Tetragonal Sr4PbO5 from first principles

This crystal was derived from Sr4PbS5 (I4/mmm) by replacing S by O.

We optimised the atoms and lattice with plane-wave r2SCAN in VASP, keeping the symmetry. We then ran the hybrid HSE06 (VASP) on the result. For comparison we relaxed it with PBEsol (VASP).

Computing times, on virtual CPUs of a shared Intel Xeon server
Method | k-points | One run
r2SCAN (VASP) | 7×7×7 | 3.2 min on 4 CPUs
PBEsol (VASP) | 7×7×7 | 3.5 min on 1 CPU
LAK (VASP) | 7×7×7 | 9.2 min on 1 CPU
TASK (VASP) | 7×7×7 | 5.4 min on 1 CPU
TPSSh (VASP) | 4×4×4 | 8 min on 16 CPUs
HSE06 (VASP) | 4×4×4 | 10 min on 16 CPUs
One run is the wall time to compute the 10-atom cell from scratch, at fixed geometry with those k-points, plus any analysis of its bands, orbitals and charges, which differs between methods.

A machine-learned potential finds that this structure, once disturbed, distorts and gains at least 10 meV per atom. Spin-orbit coupling is left out of the properties listed below, though the crystal holds Pb.

The crystal is tetragonal (I4/mmm). Its primitive cell in extended XYZ format, in Å:
10
Lattice="0 -3.6629 0 -3.6629 0 0 1.8315 -1.8315 -12.9319" pbc="T T T"
O -1.831 -1.831 0
O -1.831 -1.831 -10.305
O 0 -3.663 -2.627
O -1.831 -1.831 -5.167
O 0 -3.663 -7.765
Sr -1.831 -1.831 -7.752
Sr 0 -3.663 -5.18
Sr -1.831 -1.831 -2.567
Sr 0 -3.663 -10.364
Pb 0 0 0

Sr has 6 O at 2.55 to 2.60 Å; Pb has 6 O at 2.59 to 2.63 Å.

At 0 K, the machine-learned potential SevenNet-l3i5 finds it unstable, with imaginary vibration at the zone centre (down to 206i cm⁻¹).

Property | r2SCAN | HSE06 | PBEsol
Band gap (eV) | 1.19 | 1.59 | 0.82
Formation energy (eV/atom) | −2.638 | n/a | −2.481
Volume per atom (Å³) | 17.35 | n/a | 17.00
Harmonic-mean electron mass (m_e) | 0.227 | n/a | 0.190
Harmonic-mean hole mass (m_e) | 0.29 | n/a | 0.24

In r2SCAN the gap is direct; the valence edge is mainly O p and Pb s; the conduction edge is mainly Pb p.